Relaxed structures: HfNb2TiO8

Films of HfNb2TiO8 were cut with (010) or (100) faces. Each has the bulk's composition, and bare surfaces. Indices refer to the conventional cell of the ordered crystal (Cmm2). On the tetragonal axes of the simpler crystal in which Ti and Hf aren't told apart, (010) is of the type {110} and (100) is of the type {110}. The in-plane lattice was held at the bulk's, and all atoms relaxed.

HfNb2TiO8 (Cmm2), spin-polarized, relaxed in r2SCAN:
{"group": "Cmm2", "cell": {"a": 6.733, "b": 6.759, "c": 6.205}, "sites": [["Hf", "2b", 0, 0.5, 0.5002], ["Nb", "2a", 0, 0, 0.2449], ["Nb", "2b", 0, 0.5, 0.9931], ["O", "4d", 0.1985, 0.5, 0.2419], ["O", "4d", 0.2008, 0.5, 0.7563], ["O", "4e", 0, 0.1918, 0.4967], ["O", "4e", 0, 0.2017, 0.0091], ["Ti", "2a", 0, 0, 0.7538]]}

The (010) surface of HfNb2TiO8 (Cmm2), 10.1 Å film, spin-polarized, relaxed in r2SCAN:
36
Lattice="6.2047 0 0 0 6.7331 0 0 0 22.4145" pbc="T T F"
O 3.175 3.367 6.54
O 0.094 3.367 6.56
O 1.526 1.336 7.561
O 4.687 1.295 7.571
Ti 1.778 3.367 7.627
Nb 4.845 3.367 7.625
O 1.526 5.397 7.561
O 4.687 5.438 7.571
Hf 3.074 0 7.794
Nb 0.034 0 8.059
O 3.01 3.367 9.095
O 6.02 3.367 9.204
O 3.012 0 9.715
O 6.167 0 9.874
Ti 1.705 0 11.207
Nb 4.415 0 11.207
O 1.495 1.956 11.207
O 4.602 1.952 11.207
Hf 3.016 3.367 11.207
Nb 6.182 3.367 11.207
O 1.495 4.777 11.207
O 4.602 4.781 11.207
O 6.167 0 12.54
O 3.012 0 12.699
O 6.02 3.367 13.211
O 3.01 3.367 13.32
Nb 0.034 0 14.356
Hf 3.074 0 14.621
O 4.687 1.295 14.844
Ti 1.778 3.367 14.787
Nb 4.845 3.367 14.789
O 4.687 5.438 14.844
O 1.526 1.336 14.854
O 1.526 5.397 14.854
O 0.094 3.367 15.854
O 3.175 3.367 15.875

The (010) surface of HfNb2TiO8 (Cmm2), 10.1 Å film, spin-polarized, relaxed in PBEsol:
36
Lattice="6.1287 0 0 0 6.7407 0 0 0 22.4145" pbc="T T F"
O 0.086 3.37 6.588
O 3.125 3.37 6.552
O 1.538 1.339 7.593
O 4.621 1.304 7.608
Ti 1.71 3.37 7.643
O 1.538 5.402 7.593
O 4.621 5.437 7.608
Nb 4.729 3.37 7.656
Nb 0.055 0 7.861
Hf 3.055 0 8.029
O 3.017 3.37 9.105
O 5.99 3.37 9.203
O 6.084 0 9.72
O 2.991 0 9.938
Ti 1.325 0 11.207
Nb 4.68 0 11.207
O 1.417 2.007 11.207
O 4.57 2.005 11.207
Hf 2.992 3.37 11.207
Nb 6.093 3.37 11.207
O 1.417 4.734 11.207
O 4.57 4.736 11.207
O 2.991 0 12.476
O 6.084 0 12.694
O 5.99 3.37 13.211
O 3.017 3.37 13.309
Hf 3.055 0 14.386
Nb 0.055 0 14.554
O 1.538 1.339 14.822
O 4.621 1.304 14.806
Ti 1.71 3.37 14.772
Nb 4.729 3.37 14.758
O 1.538 5.402 14.822
O 4.621 5.437 14.806
O 0.086 3.37 15.827
O 3.125 3.37 15.862

The (100) surface of HfNb2TiO8 (Cmm2), 10.1 Å film, spin-polarized, relaxed in r2SCAN:
36
Lattice="6.7591 0 0 0 6.2047 0 0 0 22.4725" pbc="T T F"
O 0 1.496 6.571
O 0 4.72 6.592
O 2.096 3.151 7.586
O 4.663 3.151 7.586
O 2.091 6.19 7.647
O 4.668 6.19 7.647
Nb 0 0.014 7.652
Hf 0 3.094 7.816
Ti 3.38 1.597 7.891
Nb 3.38 4.657 8.021
O 0 1.49 9.227
O 0 4.698 9.224
O 3.38 1.541 9.706
O 3.38 4.641 9.855
Nb 3.38 0.159 11.236
Ti 0 1.511 11.236
Hf 3.38 2.954 11.236
O 1.308 3.127 11.236
O 5.451 3.127 11.236
Nb 0 4.669 11.236
O 1.412 6.092 11.236
O 5.347 6.092 11.236
O 3.38 4.641 12.617
O 3.38 1.541 12.766
O 0 1.49 13.245
O 0 4.698 13.249
Nb 3.38 4.657 14.451
Ti 3.38 1.597 14.581
Hf 0 3.094 14.657
Nb 0 0.014 14.82
O 2.091 6.19 14.825
O 4.668 6.19 14.825
O 2.096 3.151 14.887
O 4.663 3.151 14.887
O 0 1.496 15.901
O 0 4.72 15.88
